Relaxed structures: PbB2SnO6

One point defect at a time was put into PbB2SnO6: B vacancy; Pb-on-Sn antisite. The perfect cell has 40 atoms. Its lattice was held, and the atoms relaxed.

A neutral B vacancy in PbB2SnO6 (R-3), 40-atom cell, spin-polarized, relaxed in PBEsol:
{"group": "R3", "cell": {"a": 9.957, "c": 16.898}, "sites": [["B", "3a", 0, 0, 0.2392], ["B", "9b", 0.0009, 0.5043, 0.2342], ["B", "9b", 0.1593, 0.8208, 0.098], ["O", "9b", 0.0055, 0.3748, 0.7654], ["O", "9b", 0.0196, 0.8173, 0.0957], ["O", "9b", 0.0372, 0.6824, 0.5712], ["O", "9b", 0.0434, 0.1814, 0.572], ["O", "9b", 0.0742, 0.8906, 0.7439], ["O", "9b", 0.1453, 0.0129, 0.2402], ["O", "9b", 0.1459, 0.457, 0.5681], ["O", "9b", 0.1694, 0.6872, 0.0954], ["Pb", "3a", 0, 0, 0.9947], ["Pb", "9b", 0.1858, 0.3947, 0.3501], ["Sn", "3a", 0, 0, 0.4942], ["Sn", "9b", 0.1673, 0.3426, 0.8346]]}

A neutral Pb-on-Sn antisite in PbB2SnO6 (R-3), 40-atom cell, relaxed in PBEsol:
{"group": "R-3", "cell": {"a": 9.957, "c": 16.898}, "sites": [["B", "6c", 0, 0, 0.2347], ["B", "18f", 0.0042, 0.5022, 0.7641], ["O", "18f", 0.0168, 0.814, 0.0959], ["O", "18f", 0.0179, 0.3104, 0.0959], ["O", "18f", 0.0232, 0.8744, 0.7619], ["O", "18f", 0.0413, 0.191, 0.5757], ["Pb", "3a", 0, 0, 0], ["Pb", "3b", 0, 0, 0.5], ["Pb", "9e", 0, 0.5, 0], ["Sn", "9d", 0, 0.5, 0.5]]}
